Tetragonal ScFe2Ga4 from first principles

The starting structure is a calculated one from the Alexandria database (agm002184387).

PBEsol: plane-wave DFT (VASP), gave the structure
MACE-MPA-0: machine-learned potential, relaxed for itself
MS1: meta-GGA DFT (VASP), at the PBEsol geometry

Computing times, on virtual CPUs of a shared Intel Xeon server
Method | k-points | One run
PBEsol (VASP) | 9×9×9 | not given
MS1 (VASP) | 9×9×9 | not given
r2SCAN (GPAW) | 9×9×9 | 21 min on 8 CPUs
MACE-MPA-0 | n/a | under 1 s on 1 CPU
PBEsol+DMFT (w2dynamics) | 10×10×10 | not given
One run is the wall time to compute the 7-atom cell from scratch, at fixed geometry with those k-points, plus any analysis of its bands, orbitals and charges, which differs between methods. DMFT's k-points and times are for primitive cells, which can have fewer atoms, and one run covers its bands and all the iterations of its loop.

The anisotropy is the energy with the spins across an axis, as a mean over such directions, less that with them along it. Here that axis is the crystal's main axis of symmetry. It is the spin-orbit part alone, with no dipolar or shape energy, for a perfectly ordered crystal at 0 K, from the magnetic force theorem on a finer k-mesh than the one listed (in the first method, 16×16×16). In tests on 17 metals, PBEsol gave the measured sign for 16, but came within a factor of two for only 10. MS1 is a meta-GGA “made simple”, with one fitted parameter. Bulk ScFe2Ga4 was computed with parallel spins. At its relaxed geometry under PBEsol, the lower of two antiparallel starts ends within 15 meV per magnetic atom, so the true order is left open.

The crystal is tetragonal (I4/mmm). Its primitive cell in POSCAR format:
ScFe2Ga4
1.0
-3.1498 3.1498 2.4855
3.1498 -3.1498 2.4855
3.1498 3.1498 -2.4855
Sc Fe Ga
1 2 4
Direct
0 0 0
0.75 0.25 0.5
0.25 0.75 0.5
0.2998 0.2998 0.5996
0.7002 0.7002 0.4004
0.2998 0.7002 0
0.7002 0.2998 0

Method | Formation energy (eV/atom) | Spin moment per atom (μB) | Volume per atom (Å³) | Magnetocrystalline anisotropy (positive for an easy axis), in meV/atom
PBEsol | −0.348 | 0.49 | 14.09 | −0.084
MACE-MPA-0 | −0.305 | n/a | 14.71 | n/a
MS1 | n/a | 0.54 | n/a | n/a

It has no band gap in PBEsol, and the states at the Fermi level are mainly Fe d and Sc d. LDA in the program GPAW has no result, as it didn't converge within the allowed steps. Dynamical mean-field theory (PBEsol+DMFT in w2dynamics; U = 6.6 eV and J = 0.82 eV on Fe d) describes the paramagnet at 600 K. Such results depend on U and J. The paramagnet is a metal whose quasiparticles are damped, so its mass enhancement is rough. It has a mass enhancement of 3.1 and unscreened d moments of up to 1.3 μB.

At 0 K, PBEsol finds no imaginary vibration at the zone centre.